Relaxed structures: Sr3IrO6

In Sr3IrO6, one Sr atom in 12 (8-fold site) was replaced by K or Y. All runs used one cell of 40 atoms, in which the atoms and the lattice relaxed.

Sr3IrO6 (P21/c), spin-polarized, not the ground state, relaxed in r2SCAN:
{"group": "P2_1/c", "cell": {"a": 5.816, "b": 6.056, "c": 10.134, "beta": 124.64}, "sites": [["Ir", "2d", 0.5, 0, 0.5], ["O", "4e", 0.182, 0.0418, 0.2812], ["O", "4e", 0.276, 0.6763, 0.0453], ["O", "4e", 0.392, 0.2356, 0.0609], ["Sr", "2a", 0, 0, 0], ["Sr", "4e", 0.2628, 0.0537, 0.7476]]}

Sr3IrO6 (P21/c), spin-polarized, not the ground state, relaxed in PBEsol:
{"group": "P2_1/c", "cell": {"a": 5.778, "b": 6.028, "c": 10.067, "beta": 124.57}, "sites": [["Ir", "2d", 0.5, 0, 0.5], ["O", "4e", 0.179, 0.0433, 0.2807], ["O", "4e", 0.2758, 0.6772, 0.0464], ["O", "4e", 0.3932, 0.2347, 0.0627], ["Sr", "2a", 0, 0, 0], ["Sr", "4e", 0.2637, 0.0546, 0.7474]]}

Sr3IrO6 (P21/c), spin-polarized, not the ground state, relaxed in HSE06:
{"group": "P2_1/c", "cell": {"a": 5.808, "b": 6.038, "c": 10.121, "beta": 124.61}, "sites": [["Ir", "2d", 0.5, 0, 0.5], ["O", "4e", 0.1838, 0.0427, 0.2826], ["O", "4e", 0.2776, 0.676, 0.0448], ["O", "4e", 0.3927, 0.2376, 0.0614], ["Sr", "2a", 0, 0, 0], ["Sr", "4e", 0.2622, 0.0522, 0.7472]]}

Sr3IrO6 (P21/c), spin-polarized, not the ground state, relaxed in r2SCAN0:
{"group": "P2_1/c", "cell": {"a": 5.787, "b": 6.013, "c": 10.081, "beta": 124.67}, "sites": [["Ir", "2d", 0.5, 0, 0.5], ["O", "4e", 0.185, 0.041, 0.2823], ["O", "4e", 0.2771, 0.6757, 0.0444], ["O", "4e", 0.3913, 0.2373, 0.0598], ["Sr", "2a", 0, 0, 0], ["Sr", "4e", 0.2624, 0.0524, 0.7477]]}

K substituting for Sr (8-fold site) in Sr3IrO6 (P21/c), 1 in 12, spin-polarized, not the ground state, relaxed in r2SCAN:
40
Lattice="5.8397 6.0315 0.0292 -5.8508 6.0421 0.0217 -5.772 0.0403 8.3494" pbc="T T T"
Sr -0.015 5.927 0.11
O 1.443 1.926 0.331
O 1.281 7.967 0.328
O -3.957 4.639 0.439
O 2.058 4.652 0.431
O -2.524 2.809 1.794
O -2.32 8.805 1.845
K 0.062 3.265 2.127
Sr -3.049 6.363 2.1
Sr 2.869 6.372 2.129
Sr 0.118 9.373 2.086
O -6.372 5.835 2.367
O -0.593 5.907 2.466
O 1.024 7.71 3.733
O -4.27 4.915 3.811
O -4.742 7.538 3.827
O 1.621 5.098 3.887
Sr -2.804 3.062 4.167
Ir -5.81 6.01 4.212
Ir 0.039 6.118 4.249
Sr -2.946 9.103 4.161
O -6.85 4.44 4.634
O -7.342 7.129 4.578
O -1.502 7.202 4.669
O -0.925 4.549 4.808
O -5.293 6.147 6.074
O 0.656 6.399 6.05
Sr -5.843 2.802 6.241
Sr -8.633 5.754 6.27
Sr -2.82 5.77 6.292
Sr -5.891 8.68 6.351
O -3.361 3.278 6.511
O -3.492 9.304 6.517
O -7.226 4.127 7.9
O -7.668 7.471 7.893
O -1.914 7.496 7.909
O -7.069 10.124 8.014
Ir -2.922 9.091 8.344
Sr 0.04 6.109 8.362
Ir -8.655 9.087 8.367

Y substituting for Sr (8-fold site) in Sr3IrO6 (P21/c), 1 in 12, spin-polarized, not the ground state, relaxed in r2SCAN:
40
Lattice="5.7757 6.0297 -0.0081 -5.7918 6.0452 -0.0202 -5.7078 -0.0119 8.2902" pbc="T T T"
Ir -2.814 3.021 0.019
Ir 2.847 3.032 0.032
O 1.205 2.026 0.465
O 1.463 7.956 0.537
O -3.814 4.584 0.612
O 1.788 4.594 0.573
O -1.947 2.739 1.789
O -2.384 8.855 1.849
Y 0.219 3.391 2.028
Sr 2.858 6.316 2.094
Sr -2.968 6.395 2.085
Sr 0.04 9.386 2.05
O -0.604 5.597 2.264
O -6.314 5.773 2.289
O 1.008 7.547 3.547
O -4.918 7.794 3.523
O 1.501 4.797 3.617
O -4.163 5.054 3.8
Sr -2.883 3.021 4.047
Ir 0.014 5.97 4.091
Ir -5.78 6.08 4.108
Sr -2.882 9.019 4.216
O -1.525 7.078 4.448
O -7.396 7.079 4.478
O -6.705 4.438 4.625
O -0.997 4.407 4.64
O 0.655 6.221 5.899
O -5.176 6.396 5.922
Sr -2.771 5.69 6.147
Sr -5.797 2.667 6.217
Sr -8.483 5.703 6.218
Sr -5.909 8.778 6.181
O -3.398 3.238 6.473
O -3.487 9.318 6.534
O -1.81 7.45 7.678
O -7.005 4.116 7.844
O -7.679 7.444 7.839
O -7.081 10.137 7.945
Sr -11.463 6.022 8.249
Sr -5.698 6.101 8.271
